Relaxed structures: Mg3Cd3SSe5

In Mg3Cd3SSe5, one Mg atom in 9 (site 2 of 3) was replaced by Li or Bi. All runs used one cell of 36 atoms, in which the atoms and the lattice relaxed.

Mg3Cd3SSe5 (Cm), relaxed in r2SCAN (our DFT code):
{"group": "Cm", "cell": {"a": 15.625, "b": 4.245, "c": 10.1, "beta": 105.18}, "sites": [["Cd", "2a", 0.224, 0.5, 0.9384], ["Cd", "2a", 0.2786, 0.5, 0.5649], ["Cd", "2a", 0.392, 0, 0.2772], ["Mg", "2a", 0.0556, 0, 0.6148], ["Mg", "2a", 0.1103, 0, 0.2213], ["Mg", "2a", 0.4383, 0, 0.8844], ["S", "2a", 0.3528, 0.5, 0.8237], ["Se", "2a", 0.0171, 0.5, 0.144], ["Se", "2a", 0.065, 0.5, 0.7607], ["Se", "2a", 0.1767, 0, 0.4848], ["Se", "2a", 0.2353, 0, 0.0978], ["Se", "2a", 0.4061, 0.5, 0.4363]]}

Mg3Cd3SSe5 (Cm), relaxed in PBEsol (our DFT code):
{"group": "Cm", "cell": {"a": 15.521, "b": 4.229, "c": 10.045, "beta": 105.18}, "sites": [["Cd", "2a", 0.2239, 0.5, 0.9384], ["Cd", "2a", 0.279, 0.5, 0.5647], ["Cd", "2a", 0.3921, 0, 0.2775], ["Mg", "2a", 0.056, 0, 0.6153], ["Mg", "2a", 0.1107, 0, 0.2215], ["Mg", "2a", 0.437, 0, 0.8844], ["S", "2a", 0.3514, 0.5, 0.8225], ["Se", "2a", 0.0168, 0.5, 0.1445], ["Se", "2a", 0.065, 0.5, 0.7621], ["Se", "2a", 0.1781, 0, 0.4857], ["Se", "2a", 0.2361, 0, 0.0966], ["Se", "2a", 0.4057, 0.5, 0.4351]]}

Mg3Cd3SSe5 (Cm), relaxed in SG4 (VASP):
{"group": "Cm", "cell": {"a": 15.515, "b": 4.232, "c": 10.046, "beta": 105.07}, "sites": [["Cd", "2a", 0.2238, 0.5, 0.9384], ["Cd", "2a", 0.2787, 0.5, 0.5651], ["Cd", "2a", 0.3925, 0, 0.2775], ["Mg", "2a", 0.0558, 0, 0.6154], ["Mg", "2a", 0.1105, 0, 0.2215], ["Mg", "2a", 0.4369, 0, 0.8842], ["S", "2a", 0.3521, 0.5, 0.823], ["Se", "2a", 0.0172, 0.5, 0.1436], ["Se", "2a", 0.0648, 0.5, 0.7616], ["Se", "2a", 0.1775, 0, 0.4852], ["Se", "2a", 0.236, 0, 0.0972], ["Se", "2a", 0.406, 0.5, 0.4355]]}

Li substituting for Mg (site 2 of 3) in Mg3Cd3SSe5 (Cm), 1 in 9, relaxed in r2SCAN (our DFT code):
36
Lattice="-7.8104 -6.3252 -0.0065 -7.8104 6.3252 -0.0065 2.6506 0 -9.7603" pbc="T T T"
Cd -1.024 -2.075 -9.169
Cd -8.827 0 -9.163
Cd -1.024 2.075 -9.169
Mg -4.504 -4.216 -8.668
Mg -4.492 0 -8.652
Mg -4.504 4.216 -8.668
S -3.327 -2.111 -8.037
S -11.13 0 -8.042
S -3.327 2.111 -8.037
Se -6.809 -4.214 -7.445
Se -6.804 0 -7.443
Se -6.809 4.214 -7.445
Mg -7.054 -2.11 -6.007
Mg 0.726 0 -6.003
Mg -7.054 2.11 -6.007
Cd -2.834 -2.067 -5.523
Cd -10.673 0 -5.525
Cd -2.834 2.067 -5.523
Se -9.29 -2.112 -4.739
Se -1.467 0 -4.712
Se -9.29 2.112 -4.739
Se -5.179 -2.108 -4.26
Se -13 0 -4.268
Se -5.179 2.108 -4.26
Cd -5.436 -4.215 -2.674
Cd -5.358 0 -2.661
Cd -5.436 4.215 -2.674
Mg -8.93 -2.141 -2.168
Li -1.119 0 -2.182
Mg -8.93 2.141 -2.168
Se -7.706 -4.236 -1.403
Se -7.696 0 -1.421
Se -7.706 4.236 -1.403
Se -11.228 -2.113 -0.972
Se -3.371 0 -0.977
Se -11.228 2.113 -0.972

Li substituting for Mg (site 2 of 3) in Mg3Cd3SSe5 (Cm), 1 in 9, relaxed in PBEsol (our DFT code):
36
Lattice="-7.7537 -6.2992 -0.0056 -7.7537 6.2992 -0.0056 2.6325 0 -9.6985" pbc="T T T"
Cd -1.014 -2.065 -9.112
Cd -8.759 0 -9.105
Cd -1.014 2.065 -9.112
Mg -4.45 -4.2 -8.617
Mg -4.436 0 -8.598
Mg -4.45 4.2 -8.617
S -3.284 -2.104 -7.976
S -11.03 0 -7.98
S -3.284 2.104 -7.976
Se -6.757 -4.198 -7.409
Se -6.749 0 -7.407
Se -6.757 4.198 -7.409
Mg -7.008 -2.102 -5.971
Mg 0.709 0 -5.966
Mg -7.008 2.102 -5.971
Cd -2.82 -2.057 -5.485
Cd -10.604 0 -5.486
Cd -2.82 2.057 -5.485
Se -9.245 -2.105 -4.716
Se -1.476 0 -4.669
Se -9.245 2.105 -4.716
Se -5.138 -2.099 -4.219
Se -12.905 0 -4.228
Se -5.138 2.099 -4.219
Cd -5.396 -4.198 -2.658
Cd -5.396 4.198 -2.658
Cd -5.314 0 -2.642
Mg -8.865 -2.137 -2.156
Li -1.119 0 -2.173
Mg -8.865 2.137 -2.156
Se -7.654 -4.239 -1.405
Se -7.633 0 -1.418
Se -7.654 4.239 -1.405
Se -11.158 -2.105 -0.954
Se -3.342 0 -0.965
Se -11.158 2.105 -0.954

Li substituting for Mg (site 2 of 3) in Mg3Cd3SSe5 (Cm), 1 in 9, relaxed in SG4 (VASP):
36
Lattice="-7.7514 -6.3031 -0.0121 -7.7514 6.3031 -0.0121 2.6236 0 -9.7053" pbc="T T T"
Cd -1.022 -2.066 -9.12
Cd -8.763 0 -9.121
Cd -1.022 2.066 -9.12
Mg -4.455 -4.201 -8.627
Mg -4.442 0 -8.607
Mg -4.455 4.201 -8.627
S -3.299 -2.104 -7.989
S -11.043 0 -8
S -3.299 2.104 -7.989
Se -6.758 -4.198 -7.419
Se -6.752 0 -7.415
Se -6.758 4.198 -7.419
Mg -7.007 -2.103 -5.982
Mg 0.71 0 -5.977
Mg -7.007 2.103 -5.982
Cd -2.818 -2.056 -5.497
Cd -10.599 0 -5.503
Cd -2.818 2.056 -5.497
Se -9.238 -2.107 -4.723
Se -1.468 0 -4.674
Se -9.238 2.107 -4.723
Se -5.143 -2.098 -4.231
Se -12.908 0 -4.248
Se -5.143 2.098 -4.231
Cd -5.403 -4.199 -2.666
Cd -5.403 4.199 -2.666
Cd -5.323 0 -2.646
Mg -8.861 -2.138 -2.164
Li -1.115 0 -2.178
Mg -8.861 2.138 -2.164
Se -7.662 -4.24 -1.403
Se -7.643 0 -1.416
Se -7.662 4.24 -1.403
Se -11.154 -2.107 -0.97
Se -3.339 0 -0.973
Se -11.154 2.107 -0.97

Bi substituting for Mg (site 2 of 3) in Mg3Cd3SSe5 (Cm), 1 in 9, spin-polarized, relaxed in r2SCAN (our DFT code):
36
Lattice="-7.85 -6.415 0.0203 -7.85 6.415 0.0203 2.6981 0 -9.8585" pbc="T T T"
Cd -1.047 -2.121 -9.184
Cd -8.847 0 -9.201
Cd -1.047 2.121 -9.184
Mg -4.518 -4.281 -8.65
Mg -4.521 0 -8.685
Mg -4.518 4.281 -8.65
S -3.38 -2.165 -8.102
S -11.182 0 -8.069
S -3.38 2.165 -8.102
Se -6.817 -4.23 -7.469
Se -6.817 4.23 -7.469
Se -6.839 0 -7.443
Mg 0.86 0 -6.165
Mg -7.072 -2.127 -6.006
Mg -7.072 2.127 -6.006
Cd -2.955 -2.225 -5.59
Cd -2.955 2.225 -5.59
Cd -10.71 0 -5.524
Se -1.55 0 -5.302
Se -9.333 -2.145 -4.731
Se -9.333 2.145 -4.731
Se -13.052 0 -4.252
Se -5.212 -2.097 -4.24
Se -5.212 2.097 -4.24
Cd -5.326 -4.248 -2.722
Cd -5.326 4.248 -2.722
Cd -5.377 0 -2.594
Bi -0.735 0 -2.573
Mg -9.038 -2.071 -2.141
Mg -9.038 2.071 -2.141
Se -7.747 0 -1.377
Se -7.603 -4.049 -1.335
Se -7.603 4.049 -1.335
Se -11.278 -2.146 -0.875
Se -11.278 2.146 -0.875
Se -3.469 0 -0.817

Bi substituting for Mg (site 2 of 3) in Mg3Cd3SSe5 (Cm), 1 in 9, spin-polarized, relaxed in PBEsol (our DFT code):
36
Lattice="-7.7835 -6.3973 -0.0075 -7.7835 6.3973 -0.0075 2.6405 0 -9.7979" pbc="T T T"
Cd -1.028 -2.118 -9.178
Cd -8.807 0 -9.173
Cd -1.028 2.118 -9.178
Mg -4.486 0 -8.66
Mg -4.475 -4.262 -8.598
Mg -4.475 4.262 -8.598
S -3.329 -2.142 -8.078
S -3.329 2.142 -8.078
S -11.107 0 -8.04
Se -6.793 -4.225 -7.464
Se -6.793 4.225 -7.464
Se -6.803 0 -7.449
Mg 0.813 0 -6.118
Mg -7.052 -2.118 -6.013
Mg -7.052 2.118 -6.013
Cd -2.944 -2.217 -5.581
Cd -2.944 2.217 -5.581
Cd -10.69 0 -5.511
Se -1.577 0 -5.192
Se -9.308 -2.128 -4.751
Se -9.308 2.128 -4.751
Se -5.192 -2.103 -4.247
Se -13.017 0 -4.228
Se -5.192 2.103 -4.247
Cd -5.298 -4.223 -2.721
Cd -5.327 0 -2.656
Cd -5.298 4.223 -2.721
Bi -0.78 0 -2.476
Mg -8.972 -2.051 -2.178
Mg -8.972 2.051 -2.178
Se -7.65 0 -1.407
Se -7.552 -4.032 -1.338
Se -7.552 4.032 -1.338
Se -11.204 -2.128 -0.908
Se -3.389 0 -0.898
Se -11.204 2.128 -0.908
